Relaxed structures: Cu2PbO2

Shear strain was applied to Cu2PbO2 between [001] and [010]. The strain is the decrease of the right angle between them, in hundredths of a radian. Only the atoms relaxed in the strained cells.

Cu2PbO2 (C2/c), relaxed in PW91 (SIESTA):
{"group": "C2/c", "cell": {"a": 8.25, "b": 8.264, "c": 6.088, "beta": 131.73}, "sites": [["Cu", "4a", 0, 0, 0], ["Cu", "4d", 0.25, 0.25, 0.5], ["O", "8f", 0.214, 0.4292, 0.2823], ["Pb", "4e", 0, 0.3678, 0.75]]}

Cu2PbO2 (C2/c), +1.12% shear strain between [001] and [010], relaxed in r2SCAN (VASP):
{"group": "P-1", "cell": {"a": 5.807, "b": 5.851, "c": 6.006, "alpha": 118.51, "beta": 117.7, "gamma": 91.35}, "sites": [["Cu", "1a", 0, 0, 0], ["Cu", "1b", 0, 0, 0.5], ["Cu", "1d", 0.5, 0, 0], ["Cu", "1g", 0, 0.5, 0.5], ["O", "2i", 0.2163, 0.3566, 0.7086], ["O", "2i", 0.3554, 0.2197, 0.209], ["Pb", "2i", 0.373, 0.6287, 0.2518]]}

Cu2PbO2 (C2/c), +1.12% shear strain between [001] and [010], relaxed in PBEsol (VASP):
{"group": "P-1", "cell": {"a": 5.727, "b": 5.77, "c": 5.919, "alpha": 118.3, "beta": 117.49, "gamma": 90.68}, "sites": [["Cu", "1a", 0, 0, 0], ["Cu", "1b", 0, 0, 0.5], ["Cu", "1d", 0.5, 0, 0], ["Cu", "1g", 0, 0.5, 0.5], ["O", "2i", 0.2175, 0.3556, 0.7124], ["O", "2i", 0.3543, 0.221, 0.2128], ["Pb", "2i", 0.3667, 0.6352, 0.2519]]}

Cu2PbO2 (C2/c), +1.12% shear strain between [001] and [010], relaxed in PW91 (SIESTA):
{"group": "P-1", "cell": {"a": 5.82, "b": 5.863, "c": 6.088, "alpha": 118.48, "beta": 117.68, "gamma": 90.08}, "sites": [["Cu", "1a", 0, 0, 0], ["Cu", "1b", 0, 0, 0.5], ["Cu", "1d", 0.5, 0, 0], ["Cu", "1g", 0, 0.5, 0.5], ["O", "2i", 0.2128, 0.3577, 0.7177], ["O", "2i", 0.3558, 0.2174, 0.2172], ["Pb", "2i", 0.3695, 0.6337, 0.2525]]}

Cu2PbO2 (C2/c), +2.25% shear strain between [001] and [010], relaxed in r2SCAN (VASP):
{"group": "P-1", "cell": {"a": 5.785, "b": 5.873, "c": 6.006, "alpha": 118.91, "beta": 117.29, "gamma": 91.35}, "sites": [["Cu", "1a", 0, 0, 0], ["Cu", "1b", 0, 0, 0.5], ["Cu", "1d", 0.5, 0, 0], ["Cu", "1g", 0, 0.5, 0.5], ["O", "2i", 0.2146, 0.3572, 0.7084], ["O", "2i", 0.3548, 0.2212, 0.2093], ["Pb", "2i", 0.3738, 0.6296, 0.2538]]}

Cu2PbO2 (C2/c), +2.25% shear strain between [001] and [010], relaxed in PBEsol (VASP):
{"group": "P-1", "cell": {"a": 5.705, "b": 5.791, "c": 5.919, "alpha": 118.7, "beta": 117.08, "gamma": 90.68}, "sites": [["Cu", "1a", 0, 0, 0], ["Cu", "1b", 0, 0, 0.5], ["Cu", "1d", 0.5, 0, 0], ["Cu", "1g", 0, 0.5, 0.5], ["O", "2i", 0.2156, 0.3565, 0.7124], ["O", "2i", 0.3534, 0.2228, 0.2128], ["Pb", "2i", 0.3678, 0.6364, 0.254]]}

Cu2PbO2 (C2/c), +2.25% shear strain between [001] and [010], relaxed in PW91 (SIESTA):
{"group": "P-1", "cell": {"a": 5.798, "b": 5.885, "c": 6.088, "alpha": 118.89, "beta": 117.28, "gamma": 90.08}, "sites": [["Cu", "1a", 0, 0, 0], ["Cu", "1b", 0, 0, 0.5], ["Cu", "1d", 0.5, 0, 0], ["Cu", "1g", 0, 0.5, 0.5], ["O", "2i", 0.2105, 0.3587, 0.7179], ["O", "2i", 0.3549, 0.2194, 0.2173], ["Pb", "2i", 0.3711, 0.635, 0.2548]]}

Cu2PbO2 (C2/c), +3.38% shear strain between [001] and [010], relaxed in r2SCAN (VASP):
{"group": "P-1", "cell": {"a": 5.763, "b": 5.896, "c": 6.006, "alpha": 119.32, "beta": 116.87, "gamma": 91.35}, "sites": [["Cu", "1a", 0, 0, 0], ["Cu", "1b", 0, 0, 0.5], ["Cu", "1d", 0.5, 0, 0], ["Cu", "1g", 0, 0.5, 0.5], ["O", "2i", 0.2129, 0.3578, 0.7082], ["O", "2i", 0.3542, 0.2228, 0.2096], ["Pb", "2i", 0.3747, 0.6305, 0.2557]]}

Cu2PbO2 (C2/c), +3.38% shear strain between [001] and [010], relaxed in PBEsol (VASP):
{"group": "P-1", "cell": {"a": 5.684, "b": 5.813, "c": 5.92, "alpha": 119.11, "beta": 116.67, "gamma": 90.68}, "sites": [["Cu", "1a", 0, 0, 0], ["Cu", "1b", 0, 0, 0.5], ["Cu", "1d", 0.5, 0, 0], ["Cu", "1g", 0, 0.5, 0.5], ["O", "2i", 0.2137, 0.3572, 0.7124], ["O", "2i", 0.3527, 0.2246, 0.213], ["Pb", "2i", 0.3688, 0.6373, 0.2559]]}

Cu2PbO2 (C2/c), +3.38% shear strain between [001] and [010], relaxed in PW91 (SIESTA):
{"group": "P-1", "cell": {"a": 5.776, "b": 5.908, "c": 6.065, "alpha": 61.12, "beta": 62.92, "gamma": 89.91}, "sites": [["Cu", "1a", 0, 0, 0], ["Cu", "1b", 0, 0, 0.5], ["Cu", "1d", 0.5, 0, 0], ["Cu", "1g", 0, 0.5, 0.5], ["O", "2i", 0.2087, 0.3583, 0.2822], ["O", "2i", 0.3541, 0.9964, 0.7825], ["Pb", "2i", 0.372, 0.6208, 0.7433]]}
